Relaxed structures: Si4C3Ge

Films of Si4C3Ge were cut with (010) or (100) faces. Each has the bulk's composition, and bare surfaces. Indices refer to the conventional cell of the ordered crystal (Pmn21). The in-plane lattice was held at the bulk's, and all atoms relaxed.

Si4C3Ge (Pmn21), relaxed in r2SCAN+D3(BJ):
{"group": "Pmn2_1", "cell": {"a": 3.188, "b": 5.761, "c": 10.77}, "sites": [["C", "2a", 0, 0.4263, 0.2506], ["C", "2a", 0, 0.7341, 0.9904], ["C", "2a", 0, 0.7366, 0.5088], ["Ge", "2a", 0, 0.0737, 0.7454], ["Si", "2a", 0, 0.0875, 0.5338], ["Si", "2a", 0, 0.4235, 0.0697], ["Si", "2a", 0, 0.7072, 0.8148], ["Si", "2a", 0, 0.7087, 0.3344]]}

The (010) surface of Si4C3Ge (Pmn21), 11.5 Å film, relaxed in r2SCAN:
32
Lattice="10.8087 0 0 0 3.2047 0 0 0 23.7082" pbc="T T F"
Ge 2.641 0 5.87
Si 4.719 0 7.042
Si 1.8 1.602 7.591
C 5.52 1.602 7.699
C 10.795 1.602 7.849
Si 7.4 1.602 7.883
C 8.153 0 8.433
Si 10.199 0 8.531
C 2.72 1.602 9.314
Si 4.634 1.602 9.503
Si 1.999 0 10.097
Si 7.206 0 10.129
C 0.13 0 10.404
C 5.333 0 10.368
Ge 8.185 1.602 11.439
Si 10.483 1.602 11.351
Ge 2.78 0 12.27
Si 5.078 0 12.357
C 5.534 1.602 13.305
C 10.737 1.602 13.34
Si 1.801 1.602 13.579
Si 7.403 1.602 13.611
Si 10.039 0 14.205
C 8.125 0 14.395
Si 4.795 1.602 15.177
C 2.749 1.602 15.276
Si 1.995 0 15.826
C 5.391 0 15.859
C 0.116 0 16.009
Si 7.205 0 16.117
Si 10.124 1.602 16.666
Ge 8.045 1.602 17.838

The (010) surface of Si4C3Ge (Pmn21), 11.5 Å film, relaxed in PBEsol:
32
Lattice="10.7969 0 0 0 3.1878 0 0 0 23.7082" pbc="T T F"
Ge 2.637 0 5.832
Si 4.682 0 7.076
Si 1.801 1.594 7.576
C 5.515 1.594 7.705
C 10.782 1.594 7.844
Si 7.388 1.594 7.892
C 8.155 0 8.447
Si 10.182 0 8.541
C 2.727 1.594 9.288
Si 4.634 1.594 9.5
Si 1.992 0 10.057
Si 7.195 0 10.127
C 0.126 0 10.398
C 5.327 0 10.374
Si 10.49 1.594 11.359
Ge 8.184 1.594 11.473
Ge 2.786 0 12.236
Si 5.092 0 12.349
C 5.525 1.594 13.311
C 10.726 1.594 13.334
Si 1.797 1.594 13.582
Si 7.39 1.594 13.651
Si 10.033 0 14.209
C 8.125 0 14.42
Si 4.783 1.594 15.167
C 2.756 1.594 15.262
Si 1.989 0 15.816
C 5.383 0 15.864
C 0.116 0 16.003
Si 7.2 0 16.133
Si 10.08 1.594 16.632
Ge 8.036 1.594 17.877

The (010) surface of Si4C3Ge (Pmn21), 11.5 Å film, relaxed in r2SCAN+D3(BJ):
32
Lattice="10.7692 0 0 0 3.1869 0 0 0 23.7082" pbc="T T F"
Ge 2.628 0 5.868
Si 4.697 0 7.051
Si 1.794 1.593 7.596
C 5.5 1.593 7.708
Si 7.374 1.593 7.887
C 10.753 1.593 7.852
C 8.126 0 8.445
Si 10.159 0 8.54
C 2.713 1.593 9.314
Si 4.619 1.593 9.508
Si 1.992 0 10.096
Si 7.18 0 10.135
C 0.129 0 10.406
C 5.314 0 10.373
Ge 8.157 1.593 11.446
Si 10.446 1.593 11.354
Ge 2.772 0 12.262
Si 5.062 0 12.354
C 5.513 1.593 13.302
C 10.698 1.593 13.335
Si 1.796 1.593 13.574
Si 7.377 1.593 13.612
Si 10.004 0 14.2
C 8.097 0 14.394
Si 4.774 1.593 15.168
C 2.742 1.593 15.263
Si 1.99 0 15.821
C 5.368 0 15.856
C 0.115 0 16.001
Si 7.179 0 16.112
Si 10.082 1.593 16.658
Ge 8.013 1.593 17.84

The (100) surface of Si4C3Ge (Pmn21), 8.0 Å film, relaxed in r2SCAN:
40
Lattice="5.7787 0 0 0 10.8087 0 0 0 19.3774" pbc="T T F"
Ge 5.189 2.707 5.717
Si 1.741 7.156 6.503
C 3.208 8.176 6.641
C 1.61 0.158 6.656
Si 1.43 1.936 6.722
C 1.494 5.396 6.701
Si 5.581 4.751 6.845
Si 3.076 9.948 6.875
Si 4.199 1.895 7.831
Ge 0.394 8.182 7.961
C 2.494 2.738 8.063
Si 2.507 4.68 8.08
C 4.31 5.491 8.088
Si 4.086 7.404 8.073
Si 0.505 10.457 8.079
C 4.308 10.797 8.066
C 1.504 0.112 9.689
Si 1.742 2.007 9.689
Ge 5.33 2.69 9.689
Si 5.377 5.009 9.689
C 1.614 5.353 9.689
Si 1.679 7.25 9.689
C 3.342 8.106 9.689
Si 3.345 10.117 9.689
C 2.494 2.738 11.315
Si 2.507 4.68 11.297
C 4.31 5.491 11.29
Si 4.086 7.404 11.304
Si 0.505 10.457 11.299
C 4.308 10.797 11.311
Ge 0.394 8.182 11.416
Si 4.199 1.895 11.546
Si 5.581 4.751 12.533
Si 3.076 9.948 12.503
C 1.61 0.158 12.722
Si 1.43 1.936 12.655
C 1.494 5.396 12.677
C 3.208 8.176 12.736
Si 1.741 7.156 12.875
Ge 5.189 2.707 13.661

The (100) surface of Si4C3Ge (Pmn21), 8.0 Å film, relaxed in PBEsol:
40
Lattice="5.7773 0 0 0 10.7969 0 0 0 19.3774" pbc="T T F"
Ge 5.176 2.692 5.696
Si 1.737 7.14 6.523
C 3.21 8.163 6.632
C 1.61 0.167 6.656
Si 1.415 1.951 6.745
C 1.492 5.371 6.701
Si 5.58 4.715 6.877
Si 3.07 9.934 6.893
Si 4.204 1.89 7.823
Ge 0.386 8.185 7.972
C 2.505 2.742 8.071
Si 2.51 4.674 8.09
C 4.306 5.487 8.098
Si 4.072 7.394 8.077
Si 0.505 10.469 8.088
C 4.31 10.783 8.075
C 1.511 0.117 9.689
Si 1.762 2.008 9.689
Ge 5.341 2.688 9.689
Si 5.386 5.02 9.689
C 1.617 5.345 9.689
Si 1.686 7.237 9.689
C 3.34 8.11 9.689
Si 3.343 10.104 9.689
C 2.505 2.742 11.307
Si 2.51 4.674 11.287
C 4.306 5.487 11.28
Si 4.072 7.394 11.301
Si 0.505 10.469 11.289
C 4.31 10.783 11.303
Ge 0.386 8.185 11.406
Si 4.204 1.89 11.555
Si 5.58 4.715 12.501
Si 3.07 9.934 12.484
Si 1.415 1.951 12.633
C 1.61 0.167 12.722
C 1.492 5.371 12.676
C 3.21 8.163 12.746
Si 1.737 7.14 12.854
Ge 5.176 2.692 13.682

The (100) surface of Si4C3Ge (Pmn21), 8.0 Å film, relaxed in r2SCAN+D3(BJ):
40
Lattice="5.7631 0 0 0 10.7692 0 0 0 19.3774" pbc="T T F"
Ge 5.165 2.694 5.718
Si 1.738 7.129 6.505
C 3.206 8.144 6.64
C 1.604 0.158 6.656
Si 1.423 1.933 6.725
C 1.49 5.371 6.702
Si 5.561 4.731 6.848
Si 3.071 9.913 6.878
Si 4.187 1.89 7.835
Ge 0.395 8.153 7.964
C 2.486 2.729 8.067
Si 2.499 4.663 8.085
C 4.297 5.47 8.093
Si 4.076 7.377 8.076
Si 0.505 10.421 8.083
C 4.298 10.758 8.071
C 1.503 0.111 9.689
Si 1.738 2.001 9.689
Ge 5.316 2.681 9.689
Si 5.363 4.993 9.689
C 1.607 5.334 9.689
Si 1.675 7.225 9.689
C 3.336 8.079 9.689
Si 3.339 10.08 9.689
C 2.486 2.729 11.31
Si 2.499 4.663 11.292
C 4.297 5.47 11.285
Si 4.076 7.377 11.301
Si 0.505 10.421 11.294
C 4.298 10.758 11.306
Ge 0.395 8.153 11.413
Si 4.187 1.89 11.543
Si 5.561 4.731 12.529
Si 3.071 9.913 12.5
C 1.604 0.158 12.721
Si 1.423 1.933 12.652
C 1.49 5.371 12.676
C 3.206 8.144 12.738
Si 1.738 7.129 12.873
Ge 5.165 2.694 13.659
